Orthorhombic AgZnTe2 from first principles

AgZnTe2 was modelled from AgZnTe2 (I-42d) by rearranging the Zn and Ag atoms into a pattern of space group Amm2.

How was it computed?
Structure relaxed by PBEsol in the program VASP. Also run on that structure: the hybrid HSE06 (VASP). Relaxed separately: the machine-learned potential PET-OMAD-S.

Computing times, on virtual CPUs of a shared AMD EPYC server
Method | k-points | One run
PBEsol (VASP) | 5×5×4 | 3.4 min on 6 CPUs
r2SCAN (VASP) | 5×5×4 | 6 min on 16 CPUs
HSE06 (VASP) | 6×6×4 | 1.7 h on 16 CPUs
PET-OMAD-S | n/a | under 1 s on 1 CPU
One run is the wall time to compute the 16-atom cell from scratch, at fixed geometry with those k-points, plus any analysis of its bands, orbitals and charges, which differs between methods. HSE06 (VASP) takes its exact exchange from every second k-point along each axis.

HSE06 tends to make a metal's bands too wide and its moments too large, so a GGA is often nearer to measurement. The density of states is a broadened average over interpolated bands, and can be 20% or more from the value at the Fermi level itself.

Where are the atoms?
The crystal is orthorhombic (Amm2). Its primitive cell in extended XYZ format, in Å:
16
Lattice="0 6.1369 -4.3181 0 6.1369 4.3181 8.695 0 0" pbc="T T T"
Zn 2.174 9.182 -2.164
Zn 0.046 6.155 0
Zn 2.174 9.182 2.164
Zn 4.301 6.155 0
Ag 6.521 3.071 -2.108
Ag 4.34 12.254 0
Ag 6.521 3.071 2.108
Ag 0.008 12.254 0
Te 2.174 4.575 0
Te 6.521 10.71 0
Te 4.298 7.678 -2.119
Te 0.049 7.678 2.119
Te 2.174 10.662 0
Te 6.521 4.756 0
Te 0.049 7.678 -2.119
Te 4.298 7.678 2.119

What does the calculation predict?
Formation energy (eV/atom): PBEsol gives −0.127, PET-OMAD-S gives −0.112
Volume per atom (Å³): PBEsol gives 28.80, PET-OMAD-S gives 28.99
Bulk modulus (GPa): PET-OMAD-S gives 49
Density of states within 0.4 eV of E_F (states/eV per atom): PBEsol gives 0.54, HSE06 gives 0.45

It has no band gap in PBEsol, and the states at the Fermi level are mainly Te p and Ag d. It has none in HSE06 either.

What is known of its stability?
At 0 K, PET-OMAD-S finds no imaginary vibration at the zone centre. In PBEsol another ordering, of space group Cm, lies 5 meV/atom lower.